Relaxed structures: MnFe6Ga

In MnFe6Ga, a fraction x of the Fe atoms was replaced by Ni. Every composition used one cell of 8 atoms with 6 of these sites, and the atoms and the lattice relaxed.

MnFe6Ga (P-6m2), spin-polarized, relaxed in HSE06 (doubtful):
{"group": "P-6m2", "cell": {"a": 5.42, "c": 4.246}, "sites": [["Fe", "3j", 0.5118, 0.0235, 0], ["Fe", "3k", 0.347, 0.1735, 0.5], ["Ga", "1d", "1/3", "2/3", 0.5], ["Mn", "1a", 0, 0, 0]]}

MnFe4Ni2Ga (Amm2), spin-polarized, relaxed in r2SCAN (doubtful):
{"group": "Amm2", "cell": {"a": 4.181, "b": 4.983, "c": 9.357}, "sites": [["Fe", "4d", 0, 0.246, 0.738], ["Fe", "4e", 0.5, 0.2445, 0.5967], ["Ga", "2b", 0.5, 0, 0.3485], ["Mn", "2a", 0, 0, 0.9848], ["Ni", "2a", 0, 0, 0.4938], ["Ni", "2b", 0.5, 0, 0.8369]]}

MnFe2Ni4Ga (Amm2), spin-polarized, relaxed in r2SCAN:
{"group": "Amm2", "cell": {"a": 4.164, "b": 5.313, "c": 8.524}, "sites": [["Fe", "2a", 0, 0, 0.5185], ["Fe", "2b", 0.5, 0, 0.8112], ["Ga", "2b", 0.5, 0, 0.3121], ["Mn", "2a", 0, 0, 0.0232], ["Ni", "4d", 0, 0.2437, 0.7666], ["Ni", "4e", 0.5, 0.2452, 0.5675]]}

MnFeNi5Ga (Amm2), spin-polarized, relaxed in r2SCAN (doubtful):
{"group": "Amm2", "cell": {"a": 4.106, "b": 5.225, "c": 8.558}, "sites": [["Fe", "2a", 0, 0, 0.516], ["Ga", "2b", 0.5, 0, 0.3182], ["Mn", "2a", 0, 0, 0.0076], ["Ni", "2b", 0.5, 0, 0.8237], ["Ni", "4d", 0, 0.2471, 0.7589], ["Ni", "4e", 0.5, 0.2446, 0.575]]}
